Relaxed structures: Sr2Cu

In Sr2Cu, one Cu atom in 8 was replaced by Mn or Ni. All runs used one cell of 24 atoms, in which the atoms and the lattice relaxed.

Sr2Cu (I4/mcm), relaxed in PBEsol (our DFT code):
{"group": "I4/mcm", "cell": {"a": 7.58, "c": 6.999}, "sites": [["Cu", "4a", 0, 0, 0.25], ["Sr", "8h", 0.1828, 0.3172, 0.5]]}

Sr2Cu (I4/mcm), relaxed in r2SCAN+rVV10 (our DFT code):
{"group": "I4/mcm", "cell": {"a": 7.635, "c": 7.164}, "sites": [["Cu", "4a", 0, 0, 0.25], ["Sr", "8h", 0.1858, 0.3142, 0.5]]}

Sr2Cu (I4/mcm), relaxed in HSE06 (our DFT code):
{"group": "I4/mcm", "cell": {"a": 7.85, "c": 7.248}, "sites": [["Cu", "4a", 0, 0, 0.25], ["Sr", "8h", 0.1817, 0.3183, 0.5]]}

Sr2Cu (I4/mcm), relaxed in LDA (SIESTA):
{"group": "I4/mcm", "cell": {"a": 7.499, "c": 6.749}, "sites": [["Cu", "4a", 0, 0, 0.25], ["Sr", "8h", 0.1792, 0.3208, 0.5]]}

Mn substituting for Cu in Sr2Cu (I4/mcm), 1 in 8, spin-polarized, relaxed in r2SCAN (our DFT code):
{"group": "I422", "cell": {"a": 11.113, "c": 14.183}, "sites": [["Cu", "2a", 0, 0, 0], ["Cu", "4c", 0, 0.5, 0], ["Cu", "4d", 0, 0.5, 0.25], ["Cu", "4e", 0, 0, 0.309], ["Mn", "2b", 0, 0, 0.5], ["Sr", "16k", 0.0693, 0.2628, 0.3759], ["Sr", "16k", 0.0696, 0.2462, 0.8741]]}

Mn substituting for Cu in Sr2Cu (I4/mcm), 1 in 8, spin-polarized, relaxed in PBEsol (our DFT code):
{"group": "I422", "cell": {"a": 10.913, "c": 13.749}, "sites": [["Cu", "2a", 0, 0, 0], ["Cu", "4c", 0, 0.5, 0], ["Cu", "4d", 0, 0.5, 0.25], ["Cu", "4e", 0, 0, 0.306], ["Mn", "2b", 0, 0, 0.5], ["Sr", "16k", 0.0701, 0.246, 0.873], ["Sr", "16k", 0.0719, 0.2608, 0.3769]]}

Mn substituting for Cu in Sr2Cu (I4/mcm), 1 in 8, spin-polarized, relaxed in r2SCAN+rVV10 (our DFT code):
{"group": "I422", "cell": {"a": 11.036, "c": 14.081}, "sites": [["Cu", "2a", 0, 0, 0], ["Cu", "4c", 0, 0.5, 0], ["Cu", "4d", 0, 0.5, 0.25], ["Cu", "4e", 0, 0, 0.3069], ["Mn", "2b", 0, 0, 0.5], ["Sr", "16k", 0.0694, 0.2628, 0.3759], ["Sr", "16k", 0.0695, 0.2457, 0.8737]]}

Mn substituting for Cu in Sr2Cu (I4/mcm), 1 in 8, spin-polarized, relaxed in HSE06 (our DFT code):
{"group": "I422", "cell": {"a": 11.308, "c": 14.352}, "sites": [["Cu", "2a", 0, 0, 0], ["Cu", "4c", 0, 0.5, 0], ["Cu", "4d", 0, 0.5, 0.25], ["Cu", "4e", 0, 0, 0.2997], ["Mn", "2b", 0, 0, 0.5], ["Sr", "16k", 0.0714, 0.2623, 0.3747], ["Sr", "16k", 0.0718, 0.2459, 0.8741]]}

Mn substituting for Cu in Sr2Cu (I4/mcm), 1 in 8, spin-polarized, relaxed in LDA (SIESTA):
{"group": "I422", "cell": {"a": 10.752, "c": 13.281}, "sites": [["Cu", "2a", 0, 0, 0], ["Cu", "4c", 0, 0.5, 0], ["Cu", "4d", 0, 0.5, 0.25], ["Cu", "4e", 0, 0, 0.3041], ["Mn", "2b", 0, 0, 0.5], ["Sr", "16k", 0.0717, 0.2449, 0.872], ["Sr", "16k", 0.0752, 0.2602, 0.3777]]}

Ni substituting for Cu in Sr2Cu (I4/mcm), 1 in 8, relaxed in r2SCAN (our DFT code):
{"group": "I422", "cell": {"a": 10.804, "c": 14.424}, "sites": [["Cu", "2a", 0, 0, 0], ["Cu", "4c", 0, 0.5, 0], ["Cu", "4d", 0, 0.5, 0.25], ["Cu", "4e", 0, 0, 0.2521], ["Ni", "2b", 0, 0, 0.5], ["Sr", "16k", 0.061, 0.2509, 0.874], ["Sr", "16k", 0.0647, 0.2451, 0.3778]]}

Ni substituting for Cu in Sr2Cu (I4/mcm), 1 in 8, relaxed in PBEsol (our DFT code):
{"group": "I422", "cell": {"a": 10.659, "c": 13.993}, "sites": [["Cu", "2a", 0, 0, 0], ["Cu", "4c", 0, 0.5, 0], ["Cu", "4d", 0, 0.5, 0.25], ["Cu", "4e", 0, 0, 0.2513], ["Ni", "2b", 0, 0, 0.5], ["Sr", "16k", 0.0645, 0.251, 0.8741], ["Sr", "16k", 0.0679, 0.2449, 0.3777]]}

Ni substituting for Cu in Sr2Cu (I4/mcm), 1 in 8, relaxed in r2SCAN+rVV10 (our DFT code):
{"group": "I422", "cell": {"a": 10.736, "c": 14.315}, "sites": [["Cu", "2a", 0, 0, 0], ["Cu", "4c", 0, 0.5, 0], ["Cu", "4d", 0, 0.5, 0.25], ["Cu", "4e", 0, 0, 0.2523], ["Ni", "2b", 0, 0, 0.5], ["Sr", "16k", 0.0612, 0.2508, 0.874], ["Sr", "16k", 0.0649, 0.2453, 0.3778]]}

Ni substituting for Cu in Sr2Cu (I4/mcm), 1 in 8, relaxed in HSE06 (our DFT code):
{"group": "I422", "cell": {"a": 11.015, "c": 14.496}, "sites": [["Cu", "2a", 0, 0, 0], ["Cu", "4c", 0, 0.5, 0], ["Cu", "4d", 0, 0.5, 0.25], ["Cu", "4e", 0, 0, 0.2502], ["Ni", "2b", 0, 0, 0.5], ["Sr", "16k", 0.0648, 0.2514, 0.8739], ["Sr", "16k", 0.0689, 0.2434, 0.3783]]}

Ni substituting for Cu in Sr2Cu (I4/mcm), 1 in 8, relaxed in LDA (SIESTA):
{"group": "I422", "cell": {"a": 10.543, "c": 13.466}, "sites": [["Cu", "2a", 0, 0, 0], ["Cu", "4c", 0, 0.5, 0], ["Cu", "4d", 0, 0.5, 0.25], ["Cu", "4e", 0, 0, 0.2561], ["Ni", "2b", 0, 0, 0.5], ["Sr", "16k", 0.0687, 0.2501, 0.8738], ["Sr", "16k", 0.0716, 0.2461, 0.3779]]}
